Relaxed structures: Cd4ZnTe5

Biaxial strain was applied to Cd4ZnTe5 in the (001) plane. Positive strain is tensile. The atoms and the rest of the lattice relaxed, so that the only stress is the imposed one.

Cd4ZnTe5 (Imm2), relaxed in vdW-DF-C09 (SIESTA):
{"group": "Imm2", "cell": {"a": 4.545, "b": 22.793, "c": 6.436}, "sites": [["Cd", "4d", 0, 0.0965, 0.0017], ["Cd", "4d", 0, 0.3026, 0.9994], ["Te", "2a", 0, 0, 0.2768], ["Te", "4d", 0, 0.1998, 0.2424], ["Te", "4d", 0, 0.4054, 0.2428], ["Zn", "2b", 0, 0.5, 0.0007]]}

Cd4ZnTe5 (Imm2), -1% biaxial strain in the (001) plane, relaxed in r2SCAN (VASP):
{"group": "Imm2", "cell": {"a": 4.519, "b": 22.664, "c": 6.556}, "sites": [["Cd", "4d", 0, 0.096, 0.9983], ["Cd", "4d", 0, 0.3027, 0.0012], ["Te", "2a", 0, 0, 0.7204], ["Te", "4d", 0, 0.1997, 0.7584], ["Te", "4d", 0, 0.4059, 0.7582], ["Zn", "2b", 0, 0.5, 0.9974]]}

Cd4ZnTe5 (Imm2), -1% biaxial strain in the (001) plane, relaxed in PBE (GPAW):
{"group": "Imm2", "cell": {"a": 4.551, "b": 22.796, "c": 6.592}, "sites": [["Cd", "4d", 0, 0.0963, 0.9986], ["Cd", "4d", 0, 0.3025, 0.0011], ["Te", "2a", 0, 0, 0.7223], ["Te", "4d", 0, 0.1997, 0.7574], ["Te", "4d", 0, 0.4056, 0.7578], ["Zn", "2b", 0, 0.5, 0.9979]]}

Cd4ZnTe5 (Imm2), -1% biaxial strain in the (001) plane, relaxed in vdW-DF-C09 (SIESTA):
{"group": "Imm2", "cell": {"a": 4.501, "b": 22.567, "c": 6.526}, "sites": [["Cd", "4d", 0, 0.0966, 0.9981], ["Cd", "4d", 0, 0.3027, 0.0007], ["Te", "2a", 0, 0, 0.7235], ["Te", "4d", 0, 0.1999, 0.7576], ["Te", "4d", 0, 0.4055, 0.7571], ["Zn", "2b", 0, 0.5, 0.9996]]}

Cd4ZnTe5 (Imm2), -2% biaxial strain in the (001) plane, relaxed in r2SCAN (VASP):
{"group": "Imm2", "cell": {"a": 4.473, "b": 22.435, "c": 6.638}, "sites": [["Cd", "4d", 0, 0.096, 0.0016], ["Cd", "4d", 0, 0.3027, 0.9993], ["Te", "2a", 0, 0, 0.2792], ["Te", "4d", 0, 0.1997, 0.242], ["Te", "4d", 0, 0.406, 0.2417], ["Zn", "2b", 0, 0.5, 0.0017]]}

Cd4ZnTe5 (Imm2), -2% biaxial strain in the (001) plane, relaxed in PBE (GPAW):
{"group": "Imm2", "cell": {"a": 4.505, "b": 22.565, "c": 6.671}, "sites": [["Cd", "4d", 0, 0.0963, 0.0014], ["Cd", "4d", 0, 0.3025, 0.9991], ["Te", "2a", 0, 0, 0.2776], ["Te", "4d", 0, 0.1997, 0.2427], ["Te", "4d", 0, 0.4056, 0.2422], ["Zn", "2b", 0, 0.5, 0.0018]]}

Cd4ZnTe5 (Imm2), -2% biaxial strain in the (001) plane, relaxed in vdW-DF-C09 (SIESTA):
{"group": "Imm2", "cell": {"a": 4.455, "b": 22.339, "c": 6.618}, "sites": [["Cd", "4d", 0, 0.0966, 0.9982], ["Cd", "4d", 0, 0.3028, 0.0003], ["Te", "2a", 0, 0, 0.7242], ["Te", "4d", 0, 0.1999, 0.7572], ["Te", "4d", 0, 0.4056, 0.757], ["Zn", "2b", 0, 0.5, 0.0004]]}

Cd4ZnTe5 (Imm2), -3% biaxial strain in the (001) plane, relaxed in r2SCAN (VASP):
{"group": "Imm2", "cell": {"a": 4.427, "b": 22.206, "c": 6.718}, "sites": [["Cd", "4d", 0, 0.0959, 0.0016], ["Cd", "4d", 0, 0.3027, 0.9993], ["Te", "2a", 0, 0, 0.2792], ["Te", "4d", 0, 0.1997, 0.242], ["Te", "4d", 0, 0.406, 0.2417], ["Zn", "2b", 0, 0.5, 0.0015]]}

Cd4ZnTe5 (Imm2), -3% biaxial strain in the (001) plane, relaxed in vdW-DF-C09 (SIESTA):
{"group": "Imm2", "cell": {"a": 4.41, "b": 22.111, "c": 6.709}, "sites": [["Cd", "4d", 0, 0.0966, 0.9982], ["Cd", "4d", 0, 0.3028, 0.0004], ["Te", "2a", 0, 0, 0.7245], ["Te", "4d", 0, 0.1999, 0.7571], ["Te", "4d", 0, 0.4056, 0.7569], ["Zn", "2b", 0, 0.5, 0.0002]]}

Cd4ZnTe5 (Imm2), -3% biaxial strain in the (001) plane, other dimensions held, relaxed in r2SCAN (VASP):
{"group": "Imm2", "cell": {"a": 4.427, "b": 22.206, "c": 6.473}, "sites": [["Cd", "4d", 0, 0.0959, 0.002], ["Cd", "4d", 0, 0.303, 0.9993], ["Te", "2a", 0, 0, 0.2804], ["Te", "4d", 0, 0.1998, 0.241], ["Te", "4d", 0, 0.4061, 0.242], ["Zn", "2b", 0, 0.5, 0.0011]]}

Cd4ZnTe5 (Imm2), -3% biaxial strain in the (001) plane, other dimensions held, relaxed in PBE (GPAW):
{"group": "Imm2", "cell": {"a": 4.459, "b": 22.335, "c": 6.512}, "sites": [["Cd", "4d", 0, 0.0962, 0.0016], ["Cd", "4d", 0, 0.3028, 0.9994], ["Te", "2a", 0, 0, 0.2785], ["Te", "4d", 0, 0.1998, 0.2421], ["Te", "4d", 0, 0.4058, 0.2423], ["Zn", "2b", 0, 0.5, 0.0007]]}

Cd4ZnTe5 (Imm2), -3% biaxial strain in the (001) plane, other dimensions held, relaxed in vdW-DF-C09 (SIESTA):
{"group": "Imm2", "cell": {"a": 4.41, "b": 22.111, "c": 6.436}, "sites": [["Cd", "4d", 0, 0.0967, 0.0022], ["Cd", "4d", 0, 0.3031, 0.9994], ["Te", "2a", 0, 0, 0.2769], ["Te", "4d", 0, 0.2001, 0.242], ["Te", "4d", 0, 0.4057, 0.2432], ["Zn", "2b", 0, 0.5, 0.9995]]}
